Relaxed structures: SrMnRhGe2

Films of SrMnRhGe2 with (100) faces were cut to different thicknesses. Each has the bulk's composition, and bare surfaces. The in-plane lattice was held at the bulk's, and all atoms relaxed.

The (100) surface of SrMnRhGe2 (I-4m2), 4.1 Å film, spin-polarized, relaxed in PBEsol:
10
Lattice="10.8404 0 0 0 4.1076 0 0 0 15.0537" pbc="T T F"
Ge 1.011 2.054 5.983
Mn 2.442 0 6.079
Sr 5.906 2.054 6.58
Ge 9.398 2.054 6.796
Rh 8.344 0 7.503
Rh 2.924 2.054 7.551
Ge 3.978 0 8.258
Sr 0.486 0 8.474
Mn 7.862 2.054 8.975
Ge 6.431 0 9.07

The (100) surface of SrMnRhGe2 (I-4m2), 6.2 Å film, spin-polarized, relaxed in PBEsol:
15
Lattice="10.8404 0 0 0 4.1076 0 0 0 17.1074" pbc="T T F"
Sr 5.578 2.054 6.391
Ge 9.446 2.054 6.361
Ge 1.317 2.054 6.47
Rh 8.225 0 6.728
Mn 2.542 0 6.781
Ge 4.183 0 8.554
Ge 6.701 0 8.554
Sr 10.77 0 8.554
Rh 2.754 2.054 8.554
Mn 8.097 2.054 8.554
Mn 2.542 0 10.326
Rh 8.225 0 10.379
Ge 1.317 2.054 10.638
Sr 5.578 2.054 10.716
Ge 9.446 2.054 10.746

The (100) surface of SrMnRhGe2 (I-4m2), 8.2 Å film, spin-polarized, relaxed in PBEsol:
20
Lattice="10.8404 0 0 0 4.1076 0 0 0 19.1611" pbc="T T F"
Ge 9.382 2.054 6.33
Ge 1.32 2.054 6.361
Sr 5.643 2.054 6.494
Mn 2.556 0 6.709
Rh 8.213 0 6.807
Sr 10.784 0 8.435
Rh 2.737 2.054 8.454
Ge 4.119 0 8.573
Mn 8.112 2.054 8.612
Ge 6.757 0 8.718
Ge 1.337 2.054 10.443
Mn 2.692 0 10.549
Ge 9.539 2.054 10.588
Rh 8.157 0 10.707
Sr 5.363 2.054 10.726
Rh 2.792 2.054 12.354
Mn 7.976 2.054 12.452
Sr 0.223 0 12.667
Ge 3.962 0 12.831
Ge 6.74 0 12.8
